Triclinic ZnCdMnNbO6 from first principles

This crystal was derived from Zn2MnNbO6 (P1) by replacing 50% of the Zn by Cd in an ordered pattern.

Structure relaxed by HSE06 in our DFT code. Relaxed separately: r2SCAN (our DFT code) and the machine-learned potential MACE-MPA-0.

Computing times, on virtual CPUs of a shared Intel Xeon server
Method | k-points | One run
HSE06 (our DFT code) | 3×3×3 | 3.8 min on 1 CPU
r2SCAN (our DFT code) | 6×7×6 | 3.2 min on 4 CPUs
TM (VASP) | 6×7×6 | not given
r2SCAN+rVV10 (our DFT code) | 6×7×6 | 2.8 min on 2 CPUs
r2SCANh (our DFT code) | 3×3×3 | 5.2 min on 1 CPU
MACE-MPA-0 | n/a | under 1 s on 1 CPU
PBEsol+DMFT (w2dynamics) | 8×8×8 | not given
One run is the wall time to compute the 10-atom cell from scratch, at fixed geometry with those k-points, plus any analysis of its bands, orbitals and charges, which differs between methods. Semilocal runs correct the energies, forces and stresses of HSE06 (our DFT code) and r2SCANh (our DFT code) for a coarse k-mesh, and a single run's time leaves them out. DMFT's k-points and times are for primitive cells, which can have fewer atoms, and one run covers its bands and all the iterations of its loop.

The formation energy's elemental references include antiferromagnetic fcc Mn. The HSE06 k-mesh is coarse, which can put its gap about 0.05 eV off. Bulk ZnCdMnNbO6 was computed with parallel spins. At its relaxed geometry under PBEsol, the lower of two antiparallel starts ends within 15 meV per magnetic atom, so the true order is left open.

The crystal is triclinic (P1). Its primitive cell in extended XYZ format, in Å:
10
Lattice="5.153 -0.0127 0.0157 2.4654 4.7422 -0.0034 0.0449 2.8751 4.6186" pbc="T T T"
O 1.459 2.833 0.242
O 3.333 6.023 2.745
O 2.068 0.205 0.28
O 3.623 3.186 2.617
O 4.049 1.857 0.443
O 6.135 4.352 2.486
Mn 5.086 3.134 1.331
Cd 5.144 2.878 4.599
Zn 2.679 1.412 1.988
Nb 2.539 4.542 3.597

Mn has 5 O at 1.87 to 2.17 Å; Nb has 6 O at 1.88 to 2.15 Å; Zn has 6 O at 1.97 to 2.56 Å.

At 0 K, PBEsol in our DFT code finds no imaginary vibration at the zone centre. Its HSE06 energy of mixing from Zn2MnNbO6 and Cd2MnNbO6 in the P1 structure is +13 meV/atom.

Property | HSE06 | r2SCAN | MACE-MPA-0
Band gap (eV) | 2.68 | 0.92 | n/a
Formation energy (eV/atom) | −1.923 | −2.086 | n/a
Spin moment per atom (μB) | 0.40 | 0.40 | n/a
Volume per atom (Å³) | 11.32 | 11.31 | 11.95
Bulk modulus (GPa) | 145 | 149 | 131
Harmonic-mean hole mass (m_e) | n/a | 1.29 | n/a

Dynamical mean-field theory (PBEsol+DMFT in w2dynamics; U = 6.8 eV and J = 0.76 eV on Mn d; a static U of 8 eV on O p) describes the paramagnet at 600 K. Such results depend on U and J, and a gap is typically 0.6 eV off. The paramagnet is an insulator, whose states are 58% Mn d just below the gap and 46% just above. It has a gap of about 2.0 eV and unscreened d moments of up to 3.9 μB.